Computed properties of Fe2Pt2PdMn2Ni (C2/m)

This crystal was modelled from Fe2Pt2PdNi3 (C2/m; itself made from Ni3Fe by substitution) by replacing 66.7% of the Ni by Mn in an ordered pattern.

Method
We optimised the atoms and lattice with plane-wave r2SCAN in our DFT code, keeping the symmetry. For comparison we relaxed it with the hybrid HSE06 (our DFT code) and PBEsol (our DFT code).

Computing times, on virtual CPUs of a shared AMD EPYC server
Method | k-points | One run
r2SCAN (our DFT code) | 8×8×9 | 2.6 min on 2 CPUs
PBEsol (our DFT code) | 8×8×9 | 96 s on 2 CPUs
r2SCAN+rVV10 (our DFT code) | 8×8×9 | 1.7 min on 2 CPUs
HSE06 (our DFT code) | 7×7×7 | 92 s on 16 CPUs
PBEsol+DMFT (w2dynamics) | 8×8×8 | not given
One run is the wall time to compute the 8-atom cell from scratch, at fixed geometry with those k-points, plus any analysis of its bands, orbitals and charges, which differs between methods. DMFT's k-points and times are for primitive cells, which can have fewer atoms, and one run covers its bands and all the iterations of its loop.

r2SCAN tends to overstate a metal's moments. The formation energy's elemental references include antiferromagnetic fcc Mn. HSE06 tends to make a metal's bands too wide and its moments too large, so a GGA is often nearer to measurement. The spins were started parallel, and another order may lie lower.

Structure
data_Fe2Pt2PdMn2Ni
_symmetry_space_group_name_H-M 'C2/m'
_symmetry_Int_Tables_number 12
_cell_length_a 7.916
_cell_length_b 7.108
_cell_length_c 5.594
_cell_angle_alpha 90
_cell_angle_beta 134.89
_cell_angle_gamma 90
loop_
_atom_site_label
_atom_site_fract_x
_atom_site_fract_y
_atom_site_fract_z
Fe1 0.25 0.25 0
Ni1 0 0.5 0.5
Mn1 0.25 0.25 0.5
Pd1 0 0 0
Pt1 0 0 0.5
Pt2 0 0.5 0

Properties
Property | Method and value
Formation energy (eV/atom) | r2SCAN gives −0.329, HSE06 gives −0.536, PBEsol gives −0.079
Spin moment per atom (μB) | r2SCAN gives 2.05, HSE06 gives 2.12, PBEsol gives 1.71
Volume per atom (Å³) | r2SCAN gives 13.94, HSE06 gives 14.51, PBEsol gives 13.06
Bulk modulus (GPa) | r2SCAN gives 177, HSE06 gives 147, PBEsol gives 174

It has no band gap in r2SCAN. It has none in HSE06 either. Local-orbital PBEsol in the program CP2K has no result, as it didn't converge within the allowed steps. The hybrid HISS in our DFT code has no result, as it relaxes the parent to another structure. Dynamical mean-field theory (PBEsol+DMFT in w2dynamics; U = 6.6 eV and J = 0.82 eV on Fe d; U = 6 eV and J = 0.76 eV on Mn d; U = 8.5 eV and J = 0.93 eV on Ni d; U = 5.1 eV and J = 0.7 eV on Pd d) describes the paramagnet at 600 K. Such results depend on U and J. The paramagnet is a bad metal, in which d electrons of Mn scatter too strongly to form quasiparticles, so it has no mass enhancement. It has unscreened d moments of up to 3.8 μB.

Stability
At 0 K, the machine-learned potential PET-OMat-S finds it unstable, with imaginary vibration in a supercell of 64 atoms (down to 27i cm⁻¹).